Crystal record: Y4Bi2NbSbO14 (C2/m)

This crystal was modelled from Y2BiTaO7 (Imma; itself made from Tb2Ti2O7 by substitution) by replacing Ta by Sb, then replacing 50% of the Sb by Nb in an ordered pattern.

How was it computed?
Structure relaxed by PBE in the program VASP. Also run on that structure: the hybrid HSE06@PBE (GPAW). Relaxed separately: the machine-learned potential SevenNet-l3i5+D3(BJ).

Computing times, on virtual CPUs of a shared server
Method | k-points | One run
PBE (VASP) | 4×4×4 | not given
HSE06@PBE (GPAW) | 2×2×2 | 7.3 min on 8 CPUs
SevenNet-l3i5+D3(BJ) | n/a | 1.7 s on 1 CPU
One run is the wall time to compute the 22-atom cell from scratch, at fixed geometry with those k-points, plus any analysis of its bands, orbitals and charges, which differs between methods.

A machine-learned potential finds that this structure, once disturbed, distorts and gains at least 15 meV per atom. Spin-orbit coupling is left out of the properties listed below, though the crystal holds Bi.

Where are the atoms?
The crystal is monoclinic, C2/m (No. 12), with a = 13.251 Å, b = 7.493 Å, c = 7.667 Å, β = 125.3°. Its sites are O 4i (0.8639, 0, 0.113), 4i (0.5265, 0, 0.278), 4i (0.1226, 0, 0.372), 8j (0.1240, 0.302, 0.110), 8j (0.3746, 0.199, 0.361); Y 4e (1/4, 1/4, 0), 2a (0, 0, 0), 2c (0, 0, 1/2); Nb 2d (0, 1/2, 1/2); Sb 2b (0, 1/2, 0); Bi 4f (1/4, 1/4, 1/2).

What does the calculation predict?
Method | Band gap (eV) | Formation energy (eV/atom) | Volume per atom (Å³) | Bulk modulus (GPa)
PBE | 2.14 | −2.589 | 14.12 | n/a
HSE06@PBE | 3.30 | n/a | n/a | n/a
SevenNet-l3i5+D3(BJ) | n/a | −2.606 | 13.99 | 151

In PBE the gap is nearly direct; the valence edge is mainly O p; the conduction edge is mainly Bi p and Nb d.

What is known of its stability?
At 0 K, SevenNet-l3i5+D3(BJ) finds it unstable, with imaginary vibration at the zone centre (down to 112i cm⁻¹).